Relaxed structures: In3Ga2As5

The amount of Te in In3Ga2As5 was varied, by putting it in place of one As atom (next to 4 In) in cells of 20 and 10 atoms. In each cell the atoms and the lattice relaxed.

In3Ga2As5 (I-4m2), relaxed in LAK (VASP):
{"group": "I-4m2", "cell": {"a": 4.265, "c": 30.277}, "sites": [["As", "2b", 0, 0, 0.5], ["As", "4e", 0, 0, 0.0911], ["As", "4e", 0, 0, 0.3028], ["Ga", "4f", 0, 0.5, 0.5454], ["In", "2d", 0, 0.5, 0.75], ["In", "4f", 0, 0.5, 0.1444]]}

Te substituting for As (next to 4 In) in In3Ga2As5 (I-4m2), 10% Te, relaxed in PBE (VASP):
20
Lattice="-4.3215 4.2888 0 -4.3212 -4.2885 0 2.1606 2.1443 15.3006" pbc="T T T"
As 0 0 0.021
As -4.321 0 0.05
Ga -6.491 0.011 1.4
Ga -2.152 -0.01 1.4
As -2.161 -2.144 2.787
As -2.161 2.144 2.752
In -4.341 -2.143 4.334
In -4.301 2.143 4.334
As -4.321 0 5.949
As 0 0 5.946
In -2.16 -0.148 7.488
In -6.483 0.149 7.488
As -2.161 -2.144 9.27
Te -2.161 2.144 9.274
In -4.471 2.146 11.039
In 0.15 2.143 11.039
As -4.321 0 12.599
As 0 0 12.602
Ga -2.163 0.019 13.966
Ga -2.158 4.27 13.966

Te substituting for As (next to 4 In) in In3Ga2As5 (I-4m2), 10% Te, relaxed in LAK (VASP):
20
Lattice="-4.3388 4.3107 0 -4.3313 -4.3031 0 2.1656 2.1516 15.3829" pbc="T T T"
As -4.335 0.004 0.049
As 0 0 0.014
Ga -6.518 0.024 1.398
Ga -2.152 -0.016 1.398
As -2.166 -2.152 2.805
As -2.169 2.155 2.757
In -4.363 -2.138 4.355
In -4.307 2.145 4.355
As -4.335 0.004 5.993
As 0 0 5.974
In -2.16 -0.158 7.533
In -6.51 0.165 7.533
As -2.166 -2.152 9.329
Te -2.169 2.155 9.324
In 0.15 2.143 11.105
In -4.488 2.168 11.105
As -4.335 0.004 12.656
As 0 0 12.677
Ga -2.179 0.023 14.043
Ga -2.16 4.287 14.043

Te substituting for As (next to 4 In) in In3Ga2As5 (I-4m2), 20% Te, relaxed in PBE (VASP):
10
Lattice="0 -4.3553 0 -4.3547 0 0 2.1774 -2.1776 -15.6147" pbc="T T T"
As -2.177 -2.178 -15.545
Ga 0 -2.178 -14.182
As 0 -4.355 -12.831
In -2.177 -4.355 -11.277
As -2.177 -2.178 -9.655
In 0 -2.178 -8.139
Te 0 -4.355 -6.162
In -2.177 -4.355 -4.175
As -2.177 -2.178 -2.653
Ga 0 -2.178 -1.261

Te substituting for As (next to 4 In) in In3Ga2As5 (I-4m2), 20% Te, relaxed in LAK (VASP):
10
Lattice="0 -4.366 0 -4.3641 0 0 2.182 -2.183 -15.7862" pbc="T T T"
As -2.182 -2.183 -15.714
Ga 0 -2.183 -14.34
As 0 -4.366 -12.971
In -2.182 -4.366 -11.402
As -2.182 -2.183 -9.768
In 0 -2.183 -8.236
Te 0 -4.366 -6.23
In -2.182 -4.366 -4.212
As -2.182 -2.183 -2.677
Ga 0 -2.183 -1.273
